Orthorhombic RbCuS from first principles

RbCuS was built from RbCuO (I4/mmm) by replacing O by S, then relaxing it anew from a structure of space group Cmcm.

Method
We optimised the atoms and lattice with plane-wave r2SCAN in our DFT code, keeping the symmetry. We then ran the hybrid HSE06 (our DFT code) and LDA+U (VASP; U = 7 eV on Cu d) on the result. For comparison we relaxed it with PBEsol (our DFT code).

Computing times, on virtual CPUs of a shared AMD EPYC server
Method | k-points | One run
r2SCAN (our DFT code) | 5×5×5 | 39 s on 1 CPU
PBEsol (our DFT code) | 5×5×5 | 23 s on 1 CPU
LDA+U (VASP) | 5×5×5 | not given
r2SCAN+D4 (our DFT code) | 5×5×5 | 27 s on 1 CPU
MS-PBEl (VASP) | 5×5×5 | not given
HSE06 (our DFT code) | 3×3×3 | 38 s on 1 CPU
r2SCANh (our DFT code) | 3×3×3 | 44 s on 1 CPU
One run is the wall time to compute the 6-atom cell from scratch, at fixed geometry with those k-points, plus any analysis of its bands, orbitals and charges, which differs between methods.

The formation energy's elemental references include the S8 molecule.

Properties
Property | r2SCAN | HSE06 | PBEsol | LDA+U
Band gap (eV) | 1.93 | 2.77 | 1.66 | 1.77
Formation energy (eV/atom) | −0.862 | n/a | −0.714 | n/a
Volume per atom (Å³) | 33.71 | n/a | 32.89 | n/a
Mean static permittivity | 5.5 | n/a | 6.0 | n/a
Harmonic-mean electron mass (m_e) | 0.525 | n/a | 0.474 | 0.507
Harmonic-mean hole mass (m_e) | n/a | n/a | n/a | 1.32
Mean electronic permittivity | 3.43 | n/a | 3.74 | 3.27
Highest TO phonon at Γ (cm⁻¹) | 418 | n/a | 426 | n/a

In r2SCAN the valence edge is mainly S p and Cu d. The machine-learned potential PET-OMAD-S+D3(BJ) has no result, as it relaxes the crystal to another structure.

Stability
At 0 K, r2SCAN finds no imaginary vibration at the zone centre, though PBEsol finds almost no stiffness against one strain.

Structure
The crystal is orthorhombic, Cmcm (No. 63), with a = 6.608 Å, b = 11.418 Å, c = 5.362 Å. Its sites are S 4c (0, 0.1457, 3/4); Cu 4a (0, 0, 0); Rb 4c (0, 0.3134, 1/4). Rb has 4 S at 3.29 to 3.34 Å.